Relaxed structures: GaAl4N2As3

Biaxial strain was applied to GaAl4N2As3 in the (0001) plane. Positive strain is tensile. Indices refer to the conventional cell of the ordered crystal (R3m). The atoms and the rest of the lattice relaxed, so that the only stress is the imposed one.

GaAl4N2As3 (R3m), relaxed in AM05 (VASP):
{"group": "R3m", "cell": {"a": 3.638, "c": 45.747}, "sites": [["Al", "3a", 0, 0, 0.1957], ["Al", "3a", 0, 0, 0.4013], ["Al", "3a", 0, 0, 0.6051], ["Al", "3a", 0, 0, 0.7863], ["As", "3a", 0, 0, 0.2489], ["As", "3a", 0, 0, 0.6583], ["As", "3a", 0, 0, 0.8396], ["Ga", "3a", 0, 0, 0.0148], ["N", "3a", 0, 0, 0.0575], ["N", "3a", 0, 0, 0.4424]]}

GaAl4N2As3 (R3m), relaxed in SCAN+rVV10 (VASP):
{"group": "R3m", "cell": {"a": 3.637, "c": 45.44}, "sites": [["Al", "3a", 0, 0, 0.1955], ["Al", "3a", 0, 0, 0.4016], ["Al", "3a", 0, 0, 0.6046], ["Al", "3a", 0, 0, 0.7868], ["As", "3a", 0, 0, 0.2489], ["As", "3a", 0, 0, 0.6581], ["As", "3a", 0, 0, 0.84], ["Ga", "3a", 0, 0, 0.0143], ["N", "3a", 0, 0, 0.0576], ["N", "3a", 0, 0, 0.4427]]}

GaAl4N2As3 (R3m), relaxed in r2SCAN+SOC (our DFT code):
{"group": "R3m", "cell": {"a": 3.648, "c": 45.492}, "sites": [["Al", "3a", 0, 0, 0.2131], ["Al", "3a", 0, 0, 0.3953], ["Al", "3a", 0, 0, 0.5987], ["Al", "3a", 0, 0, 0.8043], ["As", "3a", 0, 0, 0.1599], ["As", "3a", 0, 0, 0.3418], ["As", "3a", 0, 0, 0.7509], ["Ga", "3a", 0, 0, 0.9858], ["N", "3a", 0, 0, 0.5575], ["N", "3a", 0, 0, 0.9427]]}

GaAl4N2As3 (R3m), relaxed in HSE06 (our DFT code):
{"group": "R3m", "cell": {"a": 3.644, "c": 45.555}, "sites": [["Al", "3a", 0, 0, 0.1957], ["Al", "3a", 0, 0, 0.4014], ["Al", "3a", 0, 0, 0.6048], ["Al", "3a", 0, 0, 0.7868], ["As", "3a", 0, 0, 0.249], ["As", "3a", 0, 0, 0.6582], ["As", "3a", 0, 0, 0.84], ["Ga", "3a", 0, 0, 0.0144], ["N", "3a", 0, 0, 0.0573], ["N", "3a", 0, 0, 0.4424]]}

GaAl4N2As3 (R3m), relaxed in LDA (CP2K):
{"group": "R3m", "cell": {"a": 3.612, "c": 45.298}, "sites": [["Al", "3a", 0, 0, 0.2134], ["Al", "3a", 0, 0, 0.3952], ["Al", "3a", 0, 0, 0.5986], ["Al", "3a", 0, 0, 0.8044], ["As", "3a", 0, 0, 0.16], ["As", "3a", 0, 0, 0.342], ["As", "3a", 0, 0, 0.7511], ["Ga", "3a", 0, 0, 0.9855], ["N", "3a", 0, 0, 0.5574], ["N", "3a", 0, 0, 0.9425]]}

GaAl4N2As3 (R3m), -0.75% biaxial strain in the (0001) plane, relaxed in r2SCAN (our DFT code):
{"group": "R3m", "cell": {"a": 3.621, "c": 45.654}, "sites": [["Al", "3a", 0, 0, 0.2131], ["Al", "3a", 0, 0, 0.3951], ["Al", "3a", 0, 0, 0.5986], ["Al", "3a", 0, 0, 0.8042], ["As", "3a", 0, 0, 0.1601], ["As", "3a", 0, 0, 0.3419], ["As", "3a", 0, 0, 0.7511], ["Ga", "3a", 0, 0, 0.9856], ["N", "3a", 0, 0, 0.5575], ["N", "3a", 0, 0, 0.9427]]}

GaAl4N2As3 (R3m), -0.75% biaxial strain in the (0001) plane, relaxed in PBEsol (our DFT code):
{"group": "R3m", "cell": {"a": 3.606, "c": 45.885}, "sites": [["Al", "3a", 0, 0, 0.2137], ["Al", "3a", 0, 0, 0.3948], ["Al", "3a", 0, 0, 0.5986], ["Al", "3a", 0, 0, 0.8042], ["As", "3a", 0, 0, 0.1606], ["As", "3a", 0, 0, 0.3419], ["As", "3a", 0, 0, 0.7513], ["Ga", "3a", 0, 0, 0.985], ["N", "3a", 0, 0, 0.5576], ["N", "3a", 0, 0, 0.9424]]}

GaAl4N2As3 (R3m), -0.75% biaxial strain in the (0001) plane, relaxed in r2SCAN+SOC (our DFT code):
{"group": "R3m", "cell": {"a": 3.62, "c": 45.652}, "sites": [["Al", "3a", 0, 0, 0.1958], ["Al", "3a", 0, 0, 0.4014], ["Al", "3a", 0, 0, 0.6049], ["Al", "3a", 0, 0, 0.7869], ["As", "3a", 0, 0, 0.2489], ["As", "3a", 0, 0, 0.6581], ["As", "3a", 0, 0, 0.8399], ["Ga", "3a", 0, 0, 0.0144], ["N", "3a", 0, 0, 0.0573], ["N", "3a", 0, 0, 0.4425]]}

GaAl4N2As3 (R3m), -0.75% biaxial strain in the (0001) plane, relaxed in HSE06 (our DFT code):
{"group": "R3m", "cell": {"a": 3.616, "c": 45.712}, "sites": [["Al", "3a", 0, 0, 0.1958], ["Al", "3a", 0, 0, 0.4014], ["Al", "3a", 0, 0, 0.605], ["Al", "3a", 0, 0, 0.7868], ["As", "3a", 0, 0, 0.2489], ["As", "3a", 0, 0, 0.6581], ["As", "3a", 0, 0, 0.8398], ["Ga", "3a", 0, 0, 0.0145], ["N", "3a", 0, 0, 0.0574], ["N", "3a", 0, 0, 0.4424]]}

GaAl4N2As3 (R3m), -0.75% biaxial strain in the (0001) plane, relaxed in LDA (CP2K):
{"group": "R3m", "cell": {"a": 3.585, "c": 45.468}, "sites": [["Al", "3a", 0, 0, 0.1957], ["Al", "3a", 0, 0, 0.4015], ["Al", "3a", 0, 0, 0.6049], ["Al", "3a", 0, 0, 0.7866], ["As", "3a", 0, 0, 0.2488], ["As", "3a", 0, 0, 0.6579], ["As", "3a", 0, 0, 0.8398], ["Ga", "3a", 0, 0, 0.0147], ["N", "3a", 0, 0, 0.0575], ["N", "3a", 0, 0, 0.4425]]}

GaAl4N2As3 (R3m), +0.75% biaxial strain in the (0001) plane, relaxed in r2SCAN (our DFT code):
{"group": "R3m", "cell": {"a": 3.675, "c": 45.337}, "sites": [["Al", "3a", 0, 0, 0.2131], ["Al", "3a", 0, 0, 0.3954], ["Al", "3a", 0, 0, 0.5987], ["Al", "3a", 0, 0, 0.8044], ["As", "3a", 0, 0, 0.1597], ["As", "3a", 0, 0, 0.3418], ["As", "3a", 0, 0, 0.7508], ["Ga", "3a", 0, 0, 0.986], ["N", "3a", 0, 0, 0.5574], ["N", "3a", 0, 0, 0.9428]]}

GaAl4N2As3 (R3m), +0.75% biaxial strain in the (0001) plane, relaxed in PBEsol (our DFT code):
{"group": "R3m", "cell": {"a": 3.661, "c": 45.523}, "sites": [["Al", "3a", 0, 0, 0.2136], ["Al", "3a", 0, 0, 0.3951], ["Al", "3a", 0, 0, 0.5987], ["Al", "3a", 0, 0, 0.8045], ["As", "3a", 0, 0, 0.1601], ["As", "3a", 0, 0, 0.3417], ["As", "3a", 0, 0, 0.751], ["Ga", "3a", 0, 0, 0.9854], ["N", "3a", 0, 0, 0.5575], ["N", "3a", 0, 0, 0.9424]]}

GaAl4N2As3 (R3m), +0.75% biaxial strain in the (0001) plane, relaxed in r2SCAN+SOC (our DFT code):
{"group": "R3m", "cell": {"a": 3.675, "c": 45.34}, "sites": [["Al", "3a", 0, 0, 0.2131], ["Al", "3a", 0, 0, 0.3954], ["Al", "3a", 0, 0, 0.5987], ["Al", "3a", 0, 0, 0.8044], ["As", "3a", 0, 0, 0.1597], ["As", "3a", 0, 0, 0.3418], ["As", "3a", 0, 0, 0.7508], ["Ga", "3a", 0, 0, 0.986], ["N", "3a", 0, 0, 0.5574], ["N", "3a", 0, 0, 0.9428]]}

GaAl4N2As3 (R3m), +0.75% biaxial strain in the (0001) plane, relaxed in HSE06 (our DFT code):
{"group": "R3m", "cell": {"a": 3.671, "c": 45.397}, "sites": [["Al", "3a", 0, 0, 0.1956], ["Al", "3a", 0, 0, 0.4014], ["Al", "3a", 0, 0, 0.6047], ["Al", "3a", 0, 0, 0.7867], ["As", "3a", 0, 0, 0.2492], ["As", "3a", 0, 0, 0.6583], ["As", "3a", 0, 0, 0.8402], ["Ga", "3a", 0, 0, 0.0142], ["N", "3a", 0, 0, 0.0573], ["N", "3a", 0, 0, 0.4425]]}

GaAl4N2As3 (R3m), +0.75% biaxial strain in the (0001) plane, relaxed in LDA (CP2K):
{"group": "R3m", "cell": {"a": 3.639, "c": 45.126}, "sites": [["Al", "3a", 0, 0, 0.2133], ["Al", "3a", 0, 0, 0.3954], ["Al", "3a", 0, 0, 0.5986], ["Al", "3a", 0, 0, 0.8045], ["As", "3a", 0, 0, 0.1598], ["As", "3a", 0, 0, 0.3419], ["As", "3a", 0, 0, 0.7509], ["Ga", "3a", 0, 0, 0.9857], ["N", "3a", 0, 0, 0.5574], ["N", "3a", 0, 0, 0.9425]]}

GaAl4N2As3 (R3m), +1.5% biaxial strain in the (0001) plane, relaxed in r2SCAN (our DFT code):
{"group": "R3m", "cell": {"a": 3.703, "c": 45.183}, "sites": [["Al", "3a", 0, 0, 0.2131], ["Al", "3a", 0, 0, 0.3955], ["Al", "3a", 0, 0, 0.5987], ["Al", "3a", 0, 0, 0.8045], ["As", "3a", 0, 0, 0.1595], ["As", "3a", 0, 0, 0.3417], ["As", "3a", 0, 0, 0.7506], ["Ga", "3a", 0, 0, 0.9861], ["N", "3a", 0, 0, 0.5574], ["N", "3a", 0, 0, 0.9428]]}

GaAl4N2As3 (R3m), +1.5% biaxial strain in the (0001) plane, relaxed in PBEsol (our DFT code):
{"group": "R3m", "cell": {"a": 3.688, "c": 45.347}, "sites": [["Al", "3a", 0, 0, 0.1954], ["Al", "3a", 0, 0, 0.4013], ["Al", "3a", 0, 0, 0.6047], ["Al", "3a", 0, 0, 0.7864], ["As", "3a", 0, 0, 0.2491], ["As", "3a", 0, 0, 0.6584], ["As", "3a", 0, 0, 0.8401], ["Ga", "3a", 0, 0, 0.0144], ["N", "3a", 0, 0, 0.0575], ["N", "3a", 0, 0, 0.4426]]}

GaAl4N2As3 (R3m), +1.5% biaxial strain in the (0001) plane, relaxed in AM05 (VASP):
{"group": "R3m", "cell": {"a": 3.692, "c": 45.393}, "sites": [["Al", "3a", 0, 0, 0.2136], ["Al", "3a", 0, 0, 0.3952], ["Al", "3a", 0, 0, 0.5987], ["Al", "3a", 0, 0, 0.8046], ["As", "3a", 0, 0, 0.1599], ["As", "3a", 0, 0, 0.3415], ["As", "3a", 0, 0, 0.7508], ["Ga", "3a", 0, 0, 0.9856], ["N", "3a", 0, 0, 0.5574], ["N", "3a", 0, 0, 0.9425]]}

GaAl4N2As3 (R3m), +1.5% biaxial strain in the (0001) plane, relaxed in SCAN+rVV10 (VASP):
{"group": "R3m", "cell": {"a": 3.691, "c": 45.125}, "sites": [["Al", "3a", 0, 0, 0.2132], ["Al", "3a", 0, 0, 0.3956], ["Al", "3a", 0, 0, 0.5985], ["Al", "3a", 0, 0, 0.8047], ["As", "3a", 0, 0, 0.1597], ["As", "3a", 0, 0, 0.3417], ["As", "3a", 0, 0, 0.7508], ["Ga", "3a", 0, 0, 0.986], ["N", "3a", 0, 0, 0.5572], ["N", "3a", 0, 0, 0.9425]]}

GaAl4N2As3 (R3m), +1.5% biaxial strain in the (0001) plane, relaxed in r2SCAN+SOC (our DFT code):
{"group": "R3m", "cell": {"a": 3.702, "c": 45.187}, "sites": [["Al", "3a", 0, 0, 0.2131], ["Al", "3a", 0, 0, 0.3955], ["Al", "3a", 0, 0, 0.5987], ["Al", "3a", 0, 0, 0.8045], ["As", "3a", 0, 0, 0.1595], ["As", "3a", 0, 0, 0.3417], ["As", "3a", 0, 0, 0.7507], ["Ga", "3a", 0, 0, 0.9861], ["N", "3a", 0, 0, 0.5574], ["N", "3a", 0, 0, 0.9428]]}

GaAl4N2As3 (R3m), +1.5% biaxial strain in the (0001) plane, relaxed in HSE06 (our DFT code):
{"group": "R3m", "cell": {"a": 3.698, "c": 45.24}, "sites": [["Al", "3a", 0, 0, 0.1955], ["Al", "3a", 0, 0, 0.4013], ["Al", "3a", 0, 0, 0.6045], ["Al", "3a", 0, 0, 0.7867], ["As", "3a", 0, 0, 0.2493], ["As", "3a", 0, 0, 0.6584], ["As", "3a", 0, 0, 0.8403], ["Ga", "3a", 0, 0, 0.0141], ["N", "3a", 0, 0, 0.0573], ["N", "3a", 0, 0, 0.4425]]}

GaAl4N2As3 (R3m), +1.5% biaxial strain in the (0001) plane, relaxed in LDA (CP2K):
{"group": "R3m", "cell": {"a": 3.666, "c": 44.959}, "sites": [["Al", "3a", 0, 0, 0.2133], ["Al", "3a", 0, 0, 0.3956], ["Al", "3a", 0, 0, 0.5986], ["Al", "3a", 0, 0, 0.8046], ["As", "3a", 0, 0, 0.1596], ["As", "3a", 0, 0, 0.3418], ["As", "3a", 0, 0, 0.7508], ["Ga", "3a", 0, 0, 0.9859], ["N", "3a", 0, 0, 0.5573], ["N", "3a", 0, 0, 0.9425]]}

GaAl4N2As3 (R3m), +1.5% biaxial strain in the (0001) plane, other dimensions held, relaxed in r2SCAN (our DFT code):
{"group": "R3m", "cell": {"a": 3.703, "c": 45.493}, "sites": [["Al", "3a", 0, 0, 0.2131], ["Al", "3a", 0, 0, 0.3955], ["Al", "3a", 0, 0, 0.5987], ["Al", "3a", 0, 0, 0.8045], ["As", "3a", 0, 0, 0.1595], ["As", "3a", 0, 0, 0.3417], ["As", "3a", 0, 0, 0.7507], ["Ga", "3a", 0, 0, 0.9861], ["N", "3a", 0, 0, 0.5575], ["N", "3a", 0, 0, 0.9429]]}

GaAl4N2As3 (R3m), +1.5% biaxial strain in the (0001) plane, other dimensions held, relaxed in PBEsol (our DFT code):
{"group": "R3m", "cell": {"a": 3.688, "c": 45.702}, "sites": [["Al", "3a", 0, 0, 0.1955], ["Al", "3a", 0, 0, 0.4014], ["Al", "3a", 0, 0, 0.6048], ["Al", "3a", 0, 0, 0.7864], ["As", "3a", 0, 0, 0.2491], ["As", "3a", 0, 0, 0.6584], ["As", "3a", 0, 0, 0.84], ["Ga", "3a", 0, 0, 0.0145], ["N", "3a", 0, 0, 0.0574], ["N", "3a", 0, 0, 0.4425]]}

GaAl4N2As3 (R3m), +1.5% biaxial strain in the (0001) plane, other dimensions held, relaxed in r2SCAN+SOC (our DFT code):
{"group": "R3m", "cell": {"a": 3.702, "c": 45.495}, "sites": [["Al", "3a", 0, 0, 0.2131], ["Al", "3a", 0, 0, 0.3955], ["Al", "3a", 0, 0, 0.5987], ["Al", "3a", 0, 0, 0.8045], ["As", "3a", 0, 0, 0.1595], ["As", "3a", 0, 0, 0.3417], ["As", "3a", 0, 0, 0.7507], ["Ga", "3a", 0, 0, 0.986], ["N", "3a", 0, 0, 0.5575], ["N", "3a", 0, 0, 0.9429]]}

GaAl4N2As3 (R3m), +1.5% biaxial strain in the (0001) plane, other dimensions held, relaxed in HSE06 (our DFT code):
{"group": "R3m", "cell": {"a": 3.698, "c": 45.553}, "sites": [["Al", "3a", 0, 0, 0.1955], ["Al", "3a", 0, 0, 0.4014], ["Al", "3a", 0, 0, 0.6046], ["Al", "3a", 0, 0, 0.7868], ["As", "3a", 0, 0, 0.2493], ["As", "3a", 0, 0, 0.6583], ["As", "3a", 0, 0, 0.8403], ["Ga", "3a", 0, 0, 0.0141], ["N", "3a", 0, 0, 0.0572], ["N", "3a", 0, 0, 0.4424]]}

GaAl4N2As3 (R3m), +1.5% biaxial strain in the (0001) plane, other dimensions held, relaxed in LDA (CP2K):
{"group": "R3m", "cell": {"a": 3.666, "c": 45.29}, "sites": [["Al", "3a", 0, 0, 0.2133], ["Al", "3a", 0, 0, 0.3955], ["Al", "3a", 0, 0, 0.5986], ["Al", "3a", 0, 0, 0.8045], ["As", "3a", 0, 0, 0.1596], ["As", "3a", 0, 0, 0.3418], ["As", "3a", 0, 0, 0.7508], ["Ga", "3a", 0, 0, 0.9858], ["N", "3a", 0, 0, 0.5574], ["N", "3a", 0, 0, 0.9426]]}
